Relaxed structures: TiZrS4

One point defect at a time was put into TiZrS4: S vacancy (site 3 of 4); Ti vacancy. The perfect cell has 24 atoms. Its lattice was held, and the atoms relaxed.

A neutral S vacancy (site 3 of 4) in TiZrS4 (P3m1), 24-atom cell, spin-polarized, relaxed in PBE+D3(BJ) (VASP):
{"group": "P3m1", "cell": {"a": 7.029, "c": 11.429}, "sites": [["S", "1a", 0, 0, 0.5076], ["S", "1b", "1/3", "2/3", 0.2416], ["S", "1c", "2/3", "1/3", 0.7347], ["S", "3d", 0.1616, 0.3231, 0.7702], ["S", "3d", 0.3328, 0.1664, 0.241], ["S", "3d", 0.5001, 0.0002, 0.5063], ["S", "3d", 0.504, 0.008, 0.9971], ["Ti", "1b", "1/3", "2/3", 0.8877], ["Ti", "3d", 0.3728, 0.1864, 0.865], ["Zr", "1c", "2/3", "1/3", 0.3722], ["Zr", "3d", 0.1666, 0.3332, 0.3743]]}

A neutral Ti vacancy in TiZrS4 (P3m1), 24-atom cell, spin-polarized, relaxed in PBE+D3(BJ) (VASP):
{"group": "P3m1", "cell": {"a": 7.029, "c": 11.429}, "sites": [["S", "1a", 0, 0, 0.2417], ["S", "1b", "1/3", "2/3", 0.7527], ["S", "1c", "2/3", "1/3", 0.5079], ["S", "1c", "2/3", "1/3", 0.9973], ["S", "3d", 0.0005, 0.5002, 0.2419], ["S", "3d", 0.1664, 0.3329, 0.5076], ["S", "3d", 0.1708, 0.3416, 0.9867], ["S", "3d", 0.3374, 0.1687, 0.7651], ["Ti", "3d", 0.5, 0.0001, 0.8745], ["Zr", "1b", "1/3", "2/3", 0.3754], ["Zr", "3d", 0.3331, 0.1666, 0.3744]]}
